Computed properties of SbTaAs2Cl2 (P-6m2)

The starting structure is that of NbSe2 (P6_3/mmc), with Se replaced by equal parts of As and Cl and Nb replaced by equal parts of Sb and Ta in one ordered arrangement.

GPAW relaxed the cell in PBE+D3(BJ), with GPAW's PBE PAW data sets, plane waves to 550 eV, Gaussian smearing of 0.1 eV, D3(BJ) dispersion.

Computing times, on virtual CPUs of a shared server
Method | k-points | One run
PBE+D3(BJ) (GPAW) | 14×14×3 | 2.2 min on 2 CPUs
r2SCAN (VASP) | 14×14×3 | not given
One run is the wall time to compute the 6-atom cell from scratch, at fixed geometry with those k-points, plus any analysis of its bands, orbitals and charges, which differs between methods.

A machine-learned potential finds that this structure, once disturbed, distorts and gains at least 137 meV per atom. The density of states is a broadened average over interpolated bands, and can be 20% or more from the value at the Fermi level itself.

The crystal is hexagonal (P-6m2). Its primitive cell in extended XYZ format, in Å:
6
Lattice="3.2744 0 0 -1.6372 2.8357 0 0 0 13.4453" pbc="T T T"
Cl 0 1.89 11.317
Cl 0 1.89 2.129
As 1.637 0.945 4.835
As 1.637 0.945 8.61
Sb 0 0 0
Ta 0 0 6.723

Method | Formation energy (eV/atom) | Volume per atom (Å³) | Density of states at E_F (states/eV per atom)
PBE+D3(BJ) | −0.213 | 20.81 | 0.51

It has no band gap in PBE+D3(BJ), and the states at the Fermi level are mainly Ta d and As p.